Relaxed structures: InGaN2

In InGaN2, one In atom in 7 was replaced by Sn or Eu. All runs used one cell of 28 atoms, in which the atoms and the lattice relaxed.

Sn substituting for In in InGaN2 (R3m), 1 in 7, relaxed in PBEsol (VASP):
{"group": "R3", "cell": {"a": 8.886, "c": 16.56}, "sites": [["Ga", "3a", 0, 0, 0.5724], ["Ga", "9b", 0.0487, 0.241, 0.2384], ["Ga", "9b", 0.1432, 0.7136, 0.5715], ["In", "9b", 0.046, 0.2372, 0.7391], ["In", "9b", 0.1443, 0.7145, 0.0727], ["N", "3a", 0, 0, 0.1992], ["N", "3a", 0, 0, 0.6886], ["N", "9b", 0.047, 0.2377, 0.87], ["N", "9b", 0.0484, 0.2378, 0.3543], ["N", "9b", 0.1416, 0.7127, 0.2038], ["N", "9b", 0.1475, 0.713, 0.6897], ["Sn", "3a", 0, 0, 0.0714]]}
